Relaxed structures: SnSi7C8

Shear strain was applied to SnSi7C8 between [11-20] and [1-100]. The strain is the decrease of the right angle between them, in hundredths of a radian. Indices refer to the conventional cell of the ordered crystal (R3m). Only the atoms relaxed in the strained cells.

SnSi7C8 (R3m), +2.25% shear strain between [11-20] and [1-100], relaxed in PBEsol (VASP):
16
Lattice="-1.5401 2.7029 0 -3.1415 -0.0353 0 1.5605 -0.8892 20.6054" pbc="T T T"
C 0 0 0.107
Si 0.004 0 1.995
C -1.563 0.889 2.613
Si -1.559 0.889 4.501
C -3.126 1.778 5.12
Si -3.122 1.778 7.007
C -0.007 0 7.626
Si -0.003 0 9.513
C -1.571 0.889 10.133
Si -1.567 0.889 12.021
C -3.135 1.779 12.617
Sn -3.098 1.779 14.805
C 0.003 0 15.747
Si 0.009 0 17.589
C -1.558 0.889 18.205
Si -1.554 0.889 20.093

SnSi7C8 (R3m), +4.5% shear strain between [11-20] and [1-100], relaxed in PBEsol (VASP):
16
Lattice="-1.5095 2.6853 0 -3.1415 -0.0707 0 1.5503 -0.8715 20.6054" pbc="T T T"
C -0.001 0 0.108
Si 0.009 -0.001 1.996
C -1.556 0.872 2.614
Si -1.547 0.871 4.502
C -3.111 1.744 5.12
Si -3.102 1.743 7.007
C -0.015 0.001 7.626
Si -0.006 0 9.511
C -1.571 0.873 10.133
Si -1.564 0.872 12.018
C -3.13 1.745 12.617
Sn -3.055 1.742 14.801
C 0.006 0 15.747
Si 0.019 -0.001 17.591
C -1.545 0.871 18.206
Si -1.537 0.87 20.095

SnSi7C8 (R3m), +6.75% shear strain between [11-20] and [1-100], relaxed in PBEsol (VASP):
16
Lattice="-1.4789 2.6676 0 -3.1415 -0.106 0 1.5401 -0.8539 20.6054" pbc="T T T"
C -0.001 0 0.108
Si 0.013 -0.002 1.997
C -1.548 0.854 2.614
Si -1.535 0.853 4.502
C -3.096 1.709 5.121
Si -3.082 1.707 7.006
C -0.022 0.002 7.627
Si -0.009 0.001 9.511
C -1.57 0.857 10.133
Si -1.56 0.855 12.017
C -3.123 1.712 12.618
Sn -3.013 1.706 14.8
C 0.01 -0.001 15.747
Si 0.028 -0.003 17.591
C -1.533 0.853 18.206
Si -1.521 0.851 20.096
